Relaxed structures: BaAl2Te4

Films of BaAl2Te4 with (100) faces were cut to different thicknesses. Each has the bulk's composition, and bare surfaces. The in-plane lattice was held at the bulk's, and all atoms relaxed.

BaAl2Te4 (P4/nbm), relaxed in HSE06:
{"group": "P4/nbm", "origin": 2, "cell": {"a": 8.627, "c": 6.723}, "sites": [["Al", "2c", 0.25, 0.75, 0], ["Al", "2d", 0.25, 0.75, 0.5], ["Ba", "2a", 0.25, 0.25, 0], ["Te", "8m", 0.0841, 0.5841, 0.2499]]}

BaAl2Te4 (P4/nbm), relaxed in PBEsol:
{"group": "P4/nbm", "origin": 2, "cell": {"a": 8.442, "c": 6.662}, "sites": [["Al", "2c", 0.25, 0.75, 0], ["Al", "2d", 0.25, 0.75, 0.5], ["Ba", "2a", 0.25, 0.25, 0], ["Te", "8m", 0.0788, 0.5788, 0.2513]]}

The (100) surface of BaAl2Te4 (P4/nbm), 4.2 Å film, relaxed in HSE06:
7
Lattice="8.6268 0 0 0 6.7229 0 0 0 15.895" pbc="T T F"
Te 5.813 1.67 6.573
Te 2.813 5.053 6.573
Ba 0 0 7.948
Al 4.313 0 7.948
Al 4.313 3.361 7.948
Te 2.813 1.67 9.322
Te 5.813 5.053 9.322

The (100) surface of BaAl2Te4 (P4/nbm), 4.2 Å film, relaxed in PBEsol:
7
Lattice="8.4422 0 0 0 6.6621 0 0 0 15.895" pbc="T T F"
Te 5.714 1.657 6.547
Te 2.729 5.005 6.547
Ba 0 0 7.948
Al 4.221 0 7.948
Al 4.221 3.331 7.948
Te 2.729 1.657 9.348
Te 5.714 5.005 9.348

The (100) surface of BaAl2Te4 (P4/nbm), 4.2 Å film, relaxed in r2SCAN:
7
Lattice="8.652 0 0 0 6.7418 0 0 0 15.895" pbc="T T F"
Te 5.831 1.677 6.572
Te 2.821 5.065 6.572
Ba 0 0 7.948
Al 4.326 0 7.948
Al 4.326 3.371 7.948
Te 2.821 1.677 9.323
Te 5.831 5.065 9.323

The (100) surface of BaAl2Te4 (P4/nbm), 8.4 Å film, relaxed in HSE06:
14
Lattice="8.6268 0 0 0 6.7229 0 0 0 20.1172" pbc="T T F"
Te 5.809 1.679 6.412
Te 2.818 5.044 6.412
Al 4.313 0 7.743
Al 4.313 3.361 7.764
Ba 0 0 8.117
Te 2.891 1.681 9.227
Te 5.736 5.042 9.227
Te 7.204 1.681 10.89
Te 1.423 5.042 10.89
Ba 4.313 0 12.001
Al 0 0 12.375
Al 0 3.361 12.353
Te 1.496 1.679 13.706
Te 7.131 5.044 13.706

The (100) surface of BaAl2Te4 (P4/nbm), 8.4 Å film, relaxed in PBEsol:
14
Lattice="8.4422 0 0 0 6.6621 0 0 0 20.1172" pbc="T T F"
Te 5.695 1.662 6.472
Te 2.747 5 6.472
Al 4.221 0 7.854
Al 4.221 3.331 7.861
Ba 0 0 8.089
Te 2.778 1.677 9.336
Te 5.664 4.985 9.336
Te 7 1.677 10.781
Te 1.443 4.985 10.781
Ba 4.221 0 12.029
Al 0 0 12.263
Al 0 3.331 12.256
Te 1.474 1.662 13.645
Te 6.968 5 13.645

The (100) surface of BaAl2Te4 (P4/nbm), 8.4 Å film, relaxed in r2SCAN:
14
Lattice="8.652 0 0 0 6.7418 0 0 0 20.1172" pbc="T T F"
Te 5.826 1.683 6.408
Te 2.826 5.059 6.408
Al 4.326 0 7.744
Al 4.326 3.371 7.762
Ba 0 0 8.107
Te 2.898 1.69 9.228
Te 5.754 5.052 9.228
Te 7.224 1.69 10.89
Te 1.428 5.052 10.89
Ba 4.326 0 12.01
Al 0 0 12.373
Al 0 3.371 12.356
Te 1.5 1.683 13.709
Te 7.152 5.059 13.709

The (100) surface of BaAl2Te4 (P4/nbm), 12.7 Å film, relaxed in HSE06:
21
Lattice="8.6268 0 0 0 6.7229 0 0 0 24.3394" pbc="T T F"
Te 5.787 1.683 6.397
Te 2.839 5.04 6.397
Al 4.313 0 7.751
Al 4.313 3.361 7.785
Ba 0 0 7.998
Te 2.887 1.667 9.236
Te 5.74 5.056 9.236
Te 7.183 1.687 10.753
Te 1.444 5.036 10.753
Al 0 0 12.17
Ba 4.313 0 12.17
Al 0 3.361 12.17
Te 1.444 1.687 13.586
Te 7.183 5.036 13.586
Te 5.74 1.667 15.104
Te 2.887 5.056 15.104
Ba 0 0 16.341
Al 4.313 0 16.588
Al 4.313 3.361 16.554
Te 2.839 1.683 17.942
Te 5.787 5.04 17.942

The (100) surface of BaAl2Te4 (P4/nbm), 12.7 Å film, relaxed in PBEsol:
21
Lattice="8.4422 0 0 0 6.6621 0 0 0 24.3394" pbc="T T F"
Te 5.679 1.666 6.493
Te 2.763 4.996 6.493
Al 4.221 0 7.888
Al 4.221 3.331 7.905
Ba 0 0 8.047
Te 2.774 1.666 9.369
Te 5.668 4.997 9.369
Te 6.99 1.679 10.732
Te 1.453 4.983 10.732
Al 0 0 12.17
Ba 4.221 0 12.17
Al 0 3.331 12.17
Te 1.453 1.679 13.607
Te 6.99 4.983 13.607
Te 5.668 1.666 14.97
Te 2.774 4.997 14.97
Ba 0 0 16.292
Al 4.221 3.331 16.434
Al 4.221 0 16.451
Te 2.763 1.666 17.847
Te 5.679 4.996 17.847

The (100) surface of BaAl2Te4 (P4/nbm), 12.7 Å film, relaxed in r2SCAN:
21
Lattice="8.652 0 0 0 6.7418 0 0 0 24.3394" pbc="T T F"
Te 5.805 1.687 6.383
Te 2.847 5.055 6.383
Al 4.326 0 7.742
Al 4.326 3.371 7.77
Ba 0 0 7.984
Te 2.897 1.676 9.226
Te 5.755 5.066 9.226
Te 7.205 1.694 10.751
Te 1.447 5.048 10.751
Al 0 0 12.17
Ba 4.326 0 12.17
Al 0 3.371 12.17
Te 1.447 1.694 13.588
Te 7.205 5.048 13.588
Te 5.755 1.676 15.113
Te 2.897 5.066 15.113
Ba 0 0 16.355
Al 4.326 0 16.598
Al 4.326 3.371 16.569
Te 2.847 1.687 17.956
Te 5.805 5.055 17.956

The (100) surface of BaAl2Te4 (P4/nbm), 16.9 Å film, relaxed in HSE06:
28
Lattice="8.6268 0 0 0 6.7229 0 0 0 28.5615" pbc="T T F"
Te 5.792 1.682 6.348
Te 2.835 5.041 6.348
Al 4.313 0 7.697
Al 4.313 3.361 7.728
Ba 0 0 7.965
Te 2.886 1.67 9.18
Te 5.741 5.053 9.18
Te 7.198 1.689 10.728
Te 1.429 5.034 10.728
Ba 4.313 0 12.078
Al 0 0 12.16
Al 0 3.361 12.169
Te 1.442 1.677 13.58
Te 7.185 5.046 13.58
Te 5.755 1.677 14.981
Te 2.872 5.046 14.981
Al 4.313 0 16.401
Al 4.313 3.361 16.393
Ba 0 0 16.484
Te 2.885 1.689 17.833
Te 5.742 5.034 17.833
Te 7.199 1.67 19.382
Te 1.427 5.053 19.382
Ba 4.313 0 20.596
Al 0 3.361 20.833
Al 0 0 20.864
Te 1.478 1.682 22.214
Te 7.149 5.041 22.214

The (100) surface of BaAl2Te4 (P4/nbm), 16.9 Å film, relaxed in PBEsol:
28
Lattice="8.4422 0 0 0 6.6621 0 0 0 28.5615" pbc="T T F"
Te 5.683 1.665 6.492
Te 2.759 4.997 6.492
Al 4.221 0 7.885
Al 4.221 3.331 7.899
Ba 0 0 8.056
Te 2.773 1.668 9.364
Te 5.669 4.994 9.364
Te 7.001 1.682 10.746
Te 1.441 4.98 10.746
Ba 4.221 0 12.143
Al 0 0 12.193
Al 0 3.331 12.202
Te 1.453 1.671 13.632
Te 6.989 4.991 13.632
Te 5.674 1.671 14.929
Te 2.768 4.991 14.929
Ba 0 0 16.419
Al 4.221 0 16.368
Al 4.221 3.331 16.36
Te 2.78 1.682 17.815
Te 5.662 4.98 17.815
Te 6.994 1.668 19.198
Te 1.448 4.994 19.198
Ba 4.221 0 20.506
Al 0 0 20.676
Al 0 3.331 20.662
Te 1.462 1.665 22.07
Te 6.98 4.997 22.07

The (100) surface of BaAl2Te4 (P4/nbm), 16.9 Å film, relaxed in r2SCAN:
28
Lattice="8.652 0 0 0 6.7418 0 0 0 28.5615" pbc="T T F"
Te 5.808 1.686 6.329
Te 2.844 5.056 6.329
Al 4.326 0 7.684
Al 4.326 3.371 7.71
Ba 0 0 7.944
Te 2.895 1.679 9.166
Te 5.757 5.063 9.166
Te 7.219 1.696 10.717
Te 1.433 5.046 10.717
Ba 4.326 0 12.074
Al 0 0 12.15
Al 0 3.371 12.158
Te 1.443 1.684 13.573
Te 7.209 5.058 13.573
Te 5.769 1.684 14.988
Te 2.883 5.058 14.988
Al 4.326 0 16.411
Al 4.326 3.371 16.403
Ba 0 0 16.488
Te 2.893 1.696 17.845
Te 5.759 5.046 17.845
Te 7.221 1.679 19.396
Te 1.431 5.063 19.396
Ba 4.326 0 20.618
Al 0 0 20.878
Al 0 3.371 20.852
Te 1.482 1.686 22.233
Te 7.17 5.056 22.233
